Relaxed structures: LaFe3B4O12

In LaFe3B4O12, every Fe atom was replaced by Sc, Co or Ni. Each began in the structure of LaFe3B4O12, and the atoms and the lattice relaxed within its symmetry.

LaFe3B4O12 (R32), spin-polarized, not the ground state, relaxed in PBEsol (VASP):
{"group": "R32", "cell": {"a": 9.652, "c": 7.6}, "sites": [["B", "3b", 0, 0, 0.5], ["B", "9e", 0, 0.5554, 0.5], ["Fe", "9d", 0, 0.4481, 0], ["La", "3a", 0, 0, 0], ["O", "9e", 0, 0.1437, 0.5], ["O", "9e", 0, 0.412, 0.5], ["O", "18f", 0.0281, 0.8105, 0.1867]]}

LaSc3B4O12 (R32), relaxed in PBEsol (VASP):
{"group": "R32", "cell": {"a": 9.832, "c": 7.921}, "sites": [["B", "3b", 0, 0, 0.5], ["B", "9e", 0, 0.5503, 0.5], ["La", "3a", 0, 0, 0], ["O", "9e", 0, 0.1408, 0.5], ["O", "9e", 0, 0.4096, 0.5], ["O", "18f", 0.0209, 0.8086, 0.1817], ["Sc", "9d", 0, 0.4514, 0]]}

LaSc3B4O12 (R32), held on the lattice of LaFe3B4O12, relaxed in PBEsol (VASP):
{"group": "R32", "cell": {"a": 9.653, "c": 7.6}, "sites": [["B", "3b", 0, 0, 0.5], ["B", "9e", 0, 0.5522, 0.5], ["La", "3a", 0, 0, 0], ["O", "9e", 0, 0.1414, 0.5], ["O", "9e", 0, 0.4109, 0.5], ["O", "18f", 0.0238, 0.8097, 0.1797], ["Sc", "9d", 0, 0.4504, 0]]}
